Relaxed structures: TiNi2CuAl2

Films of TiNi2CuAl2 with (010) faces were cut to different thicknesses. Each has the bulk's composition, and bare surfaces. Indices refer to the conventional cell of the ordered crystal (Amm2). The in-plane lattice was held at the bulk's, and all atoms relaxed.

The (010) surface of TiNi2CuAl2 (Amm2), 4.2 Å film, relaxed in r2SCAN:
12
Lattice="12.93 0 0 0 2.7808 0 0 0 15.116" pbc="T T F"
Cu 10.821 0 6.38
Ti 8.471 1.39 6.355
Al 0.085 1.39 6.494
Ni 6.425 0 6.635
Al 4.322 1.39 6.589
Ni 2.202 0 6.828
Ni 8.667 0 8.288
Ni 12.89 0 8.481
Al 10.787 1.39 8.527
Al 6.55 1.39 8.622
Cu 4.356 0 8.736
Ti 2.006 1.39 8.761

The (010) surface of TiNi2CuAl2 (Amm2), 4.2 Å film, relaxed in PBEsol:
12
Lattice="12.9565 0 0 0 2.7443 0 0 0 15.116" pbc="T T F"
Cu 10.844 0 6.347
Al 0.088 1.372 6.45
Ti 8.496 1.372 6.391
Al 4.328 1.372 6.602
Ni 6.433 0 6.663
Ni 2.203 0 6.782
Ni 8.681 0 8.334
Ni 12.911 0 8.453
Al 10.806 1.372 8.514
Ti 2.018 1.372 8.725
Al 6.566 1.372 8.666
Cu 4.366 0 8.769

The (010) surface of TiNi2CuAl2 (Amm2), 6.3 Å film, relaxed in r2SCAN:
18
Lattice="12.93 0 0 0 2.7808 0 0 0 17.232" pbc="T T F"
Al 4.305 1.39 6.437
Ti 8.494 1.39 6.445
Cu 10.845 0 6.508
Al 0.07 1.39 6.52
Ni 2.18 0 6.629
Ni 6.39 0 6.65
Cu 4.376 0 8.616
Ni 8.66 0 8.616
Ni 12.882 0 8.616
Ti 2.117 1.39 8.616
Al 6.546 1.39 8.616
Al 10.757 1.39 8.616
Ni 2.18 0 10.603
Ni 6.39 0 10.582
Cu 10.845 0 10.724
Al 0.07 1.39 10.712
Al 4.305 1.39 10.795
Ti 8.494 1.39 10.787

The (010) surface of TiNi2CuAl2 (Amm2), 6.3 Å film, relaxed in PBEsol:
18
Lattice="12.9565 0 0 0 2.7443 0 0 0 17.232" pbc="T T F"
Al 4.298 1.372 6.421
Cu 10.868 0 6.498
Al 0.079 1.372 6.51
Ti 8.51 1.372 6.454
Ni 2.185 0 6.613
Ni 6.378 0 6.644
Cu 4.393 0 8.616
Ni 8.709 0 8.616
Ni 12.901 0 8.616
Ti 2.123 1.372 8.616
Al 6.581 1.372 8.616
Al 10.788 1.372 8.616
Ni 2.185 0 10.619
Ni 6.378 0 10.588
Cu 10.868 0 10.734
Al 0.079 1.372 10.722
Al 4.298 1.372 10.811
Ti 8.51 1.372 10.778

The (010) surface of TiNi2CuAl2 (Amm2), 8.5 Å film, relaxed in r2SCAN:
24
Lattice="12.93 0 0 0 2.7808 0 0 0 19.348" pbc="T T F"
Ti 8.441 1.39 6.293
Cu 10.811 0 6.423
Al 0.068 1.39 6.537
Al 4.289 1.39 6.517
Ni 2.171 0 6.748
Ni 6.379 0 6.682
Ni 8.674 0 8.353
Al 10.746 1.39 8.516
Ni 12.855 0 8.616
Cu 4.431 0 8.694
Ti 2.133 1.39 8.725
Al 6.583 1.39 8.655
Ti 8.598 1.39 10.623
Ni 6.39 0 10.732
Cu 10.896 0 10.654
Al 0.118 1.39 10.693
Al 4.281 1.39 10.832
Ni 2.209 0 10.995
Ni 8.636 0 12.6
Ni 12.844 0 12.666
Al 6.533 1.39 12.811
Al 10.754 1.39 12.831
Cu 4.346 0 12.925
Ti 1.976 1.39 13.055

The (010) surface of TiNi2CuAl2 (Amm2), 8.5 Å film, relaxed in PBEsol:
24
Lattice="12.9565 0 0 0 2.7443 0 0 0 19.348" pbc="T T F"
Ti 8.456 1.372 6.33
Cu 10.832 0 6.399
Al 0.068 1.372 6.502
Al 4.288 1.372 6.505
Ni 2.171 0 6.691
Ni 6.367 0 6.706
Ni 8.71 0 8.414
Al 10.774 1.372 8.501
Ni 12.877 0 8.596
Cu 4.442 0 8.709
Ti 2.142 1.372 8.688
Al 6.612 1.372 8.683
Cu 10.92 0 10.639
Al 0.133 1.372 10.665
Ti 8.621 1.372 10.66
Ni 6.399 0 10.752
Al 4.296 1.372 10.847
Ni 2.232 0 10.934
Ni 12.846 0 12.642
Ni 8.65 0 12.657
Al 6.546 1.372 12.846
Al 10.766 1.372 12.843
Cu 4.354 0 12.949
Ti 1.978 1.372 13.018
